Relaxed structures: Ga5Al2PAs6

One point defect at a time was put into Ga5Al2PAs6: Ga vacancy (site 1 of 3); P-on-As antisite (site 2 of 3); P interstitial. The perfect cell has 28 atoms. Its lattice was held, and the atoms relaxed.

Ga5Al2PAs6 (I-4m2), relaxed in PBEsol:
{"group": "I-4m2", "cell": {"a": 3.987, "c": 39.354}, "sites": [["Al", "4e", 0, 0, 0.2163], ["As", "4f", 0, 0.5, 0.036], ["As", "4f", 0, 0.5, 0.1802], ["As", "4f", 0, 0.5, 0.6081], ["Ga", "2b", 0, 0, 0.5], ["Ga", "4e", 0, 0, 0.0721], ["Ga", "4e", 0, 0, 0.3559], ["P", "2d", 0, 0.5, 0.75]]}

A neutral Ga vacancy (site 1 of 3) in Ga5Al2PAs6 (I-4m2), 28-atom cell, relaxed in PBEsol:
27
Lattice="3.9874 3.9874 0 -3.9874 3.9874 0 -1.9937 1.9937 19.6769" pbc="T T T"
Ga -1.994 1.994 0.072
Ga -1.994 5.981 0.077
As -1.993 3.987 1.517
As 1.993 3.988 1.517
Ga -3.987 3.987 2.989
Ga 0 3.987 2.99
As 0.026 1.994 4.412
As -0.026 5.981 4.412
Ga -1.994 5.981 5.893
As -1.994 3.745 6.891
As 1.994 4.23 6.891
Al -3.987 3.987 8.358
Al 0 3.987 8.358
P 0.022 1.994 9.733
P -0.022 5.981 9.733
Al -1.994 1.994 11.05
Al -1.994 5.981 11.085
As -1.993 3.98 12.529
As -1.994 7.983 12.529
Ga -3.987 3.987 13.963
Ga 0 3.987 13.965
As -3.985 5.98 15.418
As -0.002 5.982 15.418
Ga -1.994 1.994 16.854
Ga -1.994 5.981 16.858
As -1.993 3.987 18.308
As -1.995 7.976 18.308

A neutral Ga vacancy (site 1 of 3) in Ga5Al2PAs6 (I-4m2), 28-atom cell, relaxed in r2SCAN:
27
Lattice="3.992 3.992 0 -3.992 3.992 0 -1.996 1.996 19.7203" pbc="T T T"
Ga -1.996 1.996 0.03
Ga -1.996 5.988 0.05
As -1.996 3.985 1.469
As 1.996 3.999 1.469
Ga -3.992 3.992 2.938
Ga 0 3.992 2.938
As 0.053 1.996 4.34
As -0.053 5.988 4.34
Ga -1.996 5.988 5.845
As -1.996 3.848 6.996
As 1.996 4.136 6.996
Al -3.992 3.992 8.434
Al 0 3.992 8.434
P 0.01 1.996 9.808
P -0.01 5.988 9.808
Al -1.996 1.996 11.129
Al -1.996 5.988 11.139
As -1.995 3.99 12.583
As -1.997 7.986 12.583
Ga -3.992 3.992 14.009
Ga 0 3.992 14.011
As -3.991 5.987 15.455
As -0.001 5.989 15.455
Ga -1.996 1.996 16.883
Ga -1.996 5.988 16.885
As -1.992 3.992 18.325
As -2 7.984 18.325

A neutral P-on-As antisite (site 2 of 3) in Ga5Al2PAs6 (I-4m2), 28-atom cell, relaxed in PBEsol:
28
Lattice="3.9874 3.9874 0 -3.9874 3.9874 0 -1.9937 1.9937 19.6769" pbc="T T T"
As -1.994 3.987 1.408
As 1.994 3.987 1.383
Ga 0.007 3.988 2.821
Ga -0.007 7.974 2.821
As 0 1.994 4.245
As 0 5.981 4.248
Ga -1.992 1.996 5.672
Ga -1.996 5.979 5.672
As -1.994 3.987 7.102
As 1.994 3.987 7.098
Al 0.001 3.993 8.528
Al -0.001 7.969 8.528
P -3.987 5.981 9.851
P 0 5.981 9.872
Al -1.982 1.994 11.195
Al -2.006 5.981 11.195
As -1.994 3.987 12.623
As -1.994 7.975 12.622
Ga 0 4.031 14.049
Ga 0 7.931 14.049
As -3.987 5.981 15.424
P 0 5.981 15.422
Ga -1.948 5.981 16.796
Ga 1.948 5.981 16.796
As -1.994 3.987 18.221
As -1.994 7.975 18.221
Ga -3.987 4.002 19.646
Ga -3.988 7.96 19.646

A neutral P-on-As antisite (site 2 of 3) in Ga5Al2PAs6 (I-4m2), 28-atom cell, relaxed in r2SCAN:
28
Lattice="3.992 3.992 0 -3.992 3.992 0 -1.996 1.996 19.7203" pbc="T T T"
As -1.996 3.992 1.41
As 1.996 3.992 1.389
Ga 0.006 3.993 2.828
Ga -0.006 7.983 2.828
As 0 1.996 4.255
As 0 5.988 4.257
Ga -1.995 1.998 5.684
Ga -1.997 5.986 5.684
As -1.996 3.992 7.117
As 1.996 3.992 7.115
Al 0.001 3.996 8.543
Al -0.001 7.98 8.543
P -3.992 5.988 9.873
P 0 5.988 9.891
Al -1.985 1.996 11.221
Al -2.007 5.988 11.221
As -1.996 3.992 12.648
As -1.996 7.984 12.647
Ga 0 4.034 14.079
Ga 0 7.942 14.079
As -3.992 5.988 15.458
P 0 5.988 15.456
Ga -1.953 5.988 16.835
Ga 1.953 5.988 16.835
As -1.996 3.992 18.263
As -1.996 7.984 18.263
Ga -3.992 4.005 19.691
Ga -3.992 7.971 19.691

A neutral P interstitial in Ga5Al2PAs6 (I-4m2), 28-atom cell, spin-polarized, relaxed in PBEsol:
29
Lattice="3.9874 3.9874 0 -3.9874 3.9874 0 -1.9937 1.9937 19.6769" pbc="T T T"
Ga 1.961 5.986 0.006
Ga 1.943 1.981 0.052
As -2.019 3.975 1.43
As 1.991 4.008 1.411
Ga -0.002 4.049 2.792
Ga -0.013 7.983 2.833
As 0.077 2.054 4.158
As 0.001 6.005 4.248
Ga -1.9 2.084 5.519
Ga -1.996 6.065 5.669
As -2.064 4.005 7.004
As 2.053 4.153 6.983
Al -0.021 4.252 8.282
Al -0.032 7.957 8.531
P -3.22 6.252 9.1
P -0.03 5.965 9.868
P -4.3 5.166 10.635
Al -2.021 5.963 11.203
Al 1.685 5.95 11.452
As -2.051 4.007 12.73
As -2.202 7.865 12.752
Ga -0.125 7.928 14.064
Ga -0.132 3.844 14.217
As -0.067 5.931 15.486
As -4.091 5.855 15.577
Ga -2.046 5.946 16.901
Ga 1.888 5.935 16.942
As -2.027 3.965 18.304
As -2.06 7.931 18.323

A neutral P interstitial in Ga5Al2PAs6 (I-4m2), 28-atom cell, spin-polarized, relaxed in r2SCAN:
{"group": "C2", "cell": {"a": 39.441, "b": 5.646, "c": 5.646, "beta": 90.0}, "sites": [["Al", "4c", 0.0339, 0.7485, 0.7581], ["Al", "4c", 0.0409, 0.2835, 0.2962], ["As", "4c", 0.0729, 0.5071, 0.0064], ["As", "4c", 0.0735, 0.0076, 0.54], ["As", "4c", 0.143, 0.5012, 0.5122], ["As", "4c", 0.1451, 0.9979, 0.0241], ["As", "4c", 0.2145, 0.5005, 0.0029], ["As", "4c", 0.2149, 0.0012, 0.5083], ["Ga", "4c", 0.1071, 0.7593, 0.2688], ["Ga", "4c", 0.1103, 0.2489, 0.781], ["Ga", "4c", 0.1789, 0.7519, 0.7578], ["Ga", "4c", 0.1798, 0.2565, 0.2647], ["Ga", "4c", 0.2496, 0.754, 0.2481], ["P", "2b", 0, 0.5023, 0.5], ["P", "4c", 0.0188, 0.9469, 0.1352]]}
